Crystal record: ScHf2Cu3 (P4/mmm)

ScHf2Cu3 was modelled from ScHf2Rh3 (P4/mmm) by replacing Rh by Cu.

How was it computed?
r2SCAN: meta-GGA DFT (our DFT code), gave the structure
HSE06: hybrid DFT (our DFT code), relaxed for itself

Computing times, on virtual CPUs of a shared AMD EPYC server
Method | k-points | One run
r2SCAN (our DFT code) | 11×11×4 | 50 s on 1 CPU
r2SCAN+SOC (our DFT code) | 11×11×4 | 66 s on 2 CPUs
TM (VASP) | 11×11×4 | not given
HISS (our DFT code) | 9×9×3 | 46 s on 4 CPUs
HSE06 (our DFT code) | 9×9×3 | 49 s on 4 CPUs
One run is the wall time to compute the 6-atom cell from scratch, at fixed geometry with those k-points, plus any analysis of its bands, orbitals and charges, which differs between methods.

The plasma energy is the unscreened one, from the bands' slopes on the Fermi surface, which was sampled on a fine grid of its own, and not on the k-mesh. It is not the plasmon's energy, which is shifted by transitions between bands. Among metals that have been measured, Drude fits to optical data mostly come within 10% of such values for simple and noble metals. They are up to about 40% lower for transition metals and their compounds, and lower still for strongly correlated ones. The mean over directions is a root mean square. Spin-orbit coupling can matter with Hf: in tests on metals with 5d elements, it lowered the plasma energy by 5% typically and 17% at most. The product ρλ of resistivity and mean free path follows from the Fermi surface alone, which was sampled on a fine grid of its own, and not on the k-mesh. It assumes one mean free path λ for all electrons, and gives neither ρ nor λ by itself. The smaller it is, the less resistivity a thin film's or wire's surfaces add. As a guide to real films it is rough: among metals that have been measured, fits to resistivity against thickness match it for some, and are larger for most, at times tenfold. The mean over directions is a harmonic one. Spin-orbit coupling can matter with Hf: in tests on W and Pt, it raised ρλ by 10 to 25%. HSE06 tends to make a metal's bands too wide and its moments too large, so a GGA is often nearer to measurement.

Where are the atoms?
The crystal is tetragonal (P4/mmm). Its primitive cell in POSCAR format:
ScHf2Cu3
1.0
3.2068 0 0
0 3.2068 0
0 0 9.814
Sc Cu Hf
1 3 2
Direct
0 0 0
0.5 0.5 0.5
0.5 0.5 0.174
0.5 0.5 0.826
0 0 0.3337
0 0 0.6663

What is known of its stability?
At 0 K, PBEsol in our DFT code finds an imaginary vibration in a supercell of 192 atoms, which may only come from too few k-points, though the hybrid HISS in our DFT code finds no imaginary vibration at the zone centre.

What does the calculation predict?
Property | Method and value
Formation energy (eV/atom) | r2SCAN gives −0.147, HSE06 gives −0.106
Volume per atom (Å³) | r2SCAN gives 16.82, HSE06 gives 17.24
Drude plasma energy (mean over directions), in eV | r2SCAN gives 4.14
Resistivity times mean free path, ρλ (mean over directions), in 10⁻¹⁶ Ω m² | r2SCAN gives 9.25

It has no band gap in r2SCAN. It has none in HISS or HSE06 either.